Relaxed structures: NbW4Mo2

Biaxial strain was applied to NbW4Mo2 in the (001) plane. Positive strain is tensile. Indices refer to the conventional cell of the ordered crystal (Cm). The atoms and the rest of the lattice relaxed, so that the only stress is the imposed one.

NbW4Mo2 (Cm), relaxed in PBEsol (VASP):
{"group": "Cm", "cell": {"a": 18.2, "b": 4.471, "c": 2.736, "beta": 95.85}, "sites": [["Mo", "2a", 0.4281, 0, 0.2833], ["Mo", "2a", 0.4987, 0.5, 0.9963], ["Nb", "2a", 0.1424, 0, 0.4261], ["W", "2a", 0.0697, 0.5, 0.7135], ["W", "2a", 0.2156, 0.5, 0.1442], ["W", "2a", 0.2873, 0, 0.8639], ["W", "2a", 0.3583, 0.5, 0.5726]]}

NbW4Mo2 (Cm), -1.5% biaxial strain in the (001) plane, relaxed in r2SCAN (VASP):
{"group": "Cm", "cell": {"a": 18.038, "b": 4.432, "c": 2.794, "beta": 95.71}, "sites": [["Mo", "2a", 0.4281, 0, 0.2835], ["Mo", "2a", 0.4987, 0.5, 0.9965], ["Nb", "2a", 0.1424, 0, 0.4262], ["W", "2a", 0.0698, 0.5, 0.7146], ["W", "2a", 0.2156, 0.5, 0.1435], ["W", "2a", 0.2873, 0, 0.8636], ["W", "2a", 0.3582, 0.5, 0.5721]]}

NbW4Mo2 (Cm), -1.5% biaxial strain in the (001) plane, relaxed in PBEsol (VASP):
{"group": "Cm", "cell": {"a": 17.927, "b": 4.404, "c": 2.775, "beta": 95.71}, "sites": [["Mo", "2a", 0.4282, 0, 0.2835], ["Mo", "2a", 0.4988, 0.5, 0.9968], ["Nb", "2a", 0.1423, 0, 0.4264], ["W", "2a", 0.0698, 0.5, 0.7138], ["W", "2a", 0.2154, 0.5, 0.1441], ["W", "2a", 0.2872, 0, 0.8632], ["W", "2a", 0.3583, 0.5, 0.5722]]}

NbW4Mo2 (Cm), +1.5% biaxial strain in the (001) plane, relaxed in r2SCAN (VASP):
{"group": "Cm", "cell": {"a": 18.587, "b": 4.567, "c": 2.72, "beta": 96.0}, "sites": [["Mo", "2a", 0.4279, 0, 0.2829], ["Mo", "2a", 0.4985, 0.5, 0.9958], ["Nb", "2a", 0.1425, 0, 0.4257], ["W", "2a", 0.0696, 0.5, 0.7146], ["W", "2a", 0.2159, 0.5, 0.1435], ["W", "2a", 0.2875, 0, 0.8649], ["W", "2a", 0.3582, 0.5, 0.5726]]}

NbW4Mo2 (Cm), +1.5% biaxial strain in the (001) plane, relaxed in PBEsol (VASP):
{"group": "Cm", "cell": {"a": 18.473, "b": 4.538, "c": 2.703, "beta": 96.03}, "sites": [["Mo", "2a", 0.428, 0, 0.283], ["Mo", "2a", 0.4986, 0.5, 0.9961], ["Nb", "2a", 0.1424, 0, 0.4259], ["W", "2a", 0.0697, 0.5, 0.7139], ["W", "2a", 0.2157, 0.5, 0.144], ["W", "2a", 0.2874, 0, 0.8645], ["W", "2a", 0.3582, 0.5, 0.5727]]}

NbW4Mo2 (Cm), +3% biaxial strain in the (001) plane, relaxed in r2SCAN (VASP):
{"group": "Cm", "cell": {"a": 18.862, "b": 4.634, "c": 2.691, "beta": 96.21}, "sites": [["Mo", "2a", 0.4277, 0, 0.2826], ["Mo", "2a", 0.4984, 0.5, 0.9957], ["Nb", "2a", 0.1426, 0, 0.4256], ["W", "2a", 0.0696, 0.5, 0.7152], ["W", "2a", 0.2161, 0.5, 0.1431], ["W", "2a", 0.2876, 0, 0.8653], ["W", "2a", 0.3581, 0.5, 0.5725]]}

NbW4Mo2 (Cm), +3% biaxial strain in the (001) plane, relaxed in PBEsol (VASP):
{"group": "Cm", "cell": {"a": 18.746, "b": 4.605, "c": 2.673, "beta": 96.23}, "sites": [["Mo", "2a", 0.4279, 0, 0.2827], ["Mo", "2a", 0.4985, 0.5, 0.9959], ["Nb", "2a", 0.1425, 0, 0.4258], ["W", "2a", 0.0696, 0.5, 0.7145], ["W", "2a", 0.2159, 0.5, 0.1436], ["W", "2a", 0.2875, 0, 0.865], ["W", "2a", 0.3582, 0.5, 0.5726]]}

NbW4Mo2 (Cm), +3% biaxial strain in the (001) plane, other dimensions held, relaxed in r2SCAN (VASP):
{"group": "Cm", "cell": {"a": 18.862, "b": 4.634, "c": 2.754, "beta": 96.0}, "sites": [["Mo", "2a", 0.4276, 0, 0.2827], ["Mo", "2a", 0.4983, 0.5, 0.9946], ["Nb", "2a", 0.1426, 0, 0.426], ["W", "2a", 0.0695, 0.5, 0.7153], ["W", "2a", 0.2162, 0.5, 0.143], ["W", "2a", 0.2877, 0, 0.8657], ["W", "2a", 0.3581, 0.5, 0.5726]]}

NbW4Mo2 (Cm), +3% biaxial strain in the (001) plane, other dimensions held, relaxed in PBEsol (VASP):
{"group": "Cm", "cell": {"a": 18.746, "b": 4.605, "c": 2.737, "beta": 96.03}, "sites": [["Mo", "2a", 0.4278, 0, 0.283], ["Mo", "2a", 0.4984, 0.5, 0.9949], ["Nb", "2a", 0.1425, 0, 0.4261], ["W", "2a", 0.0695, 0.5, 0.7145], ["W", "2a", 0.216, 0.5, 0.1435], ["W", "2a", 0.2876, 0, 0.8652], ["W", "2a", 0.3581, 0.5, 0.5728]]}
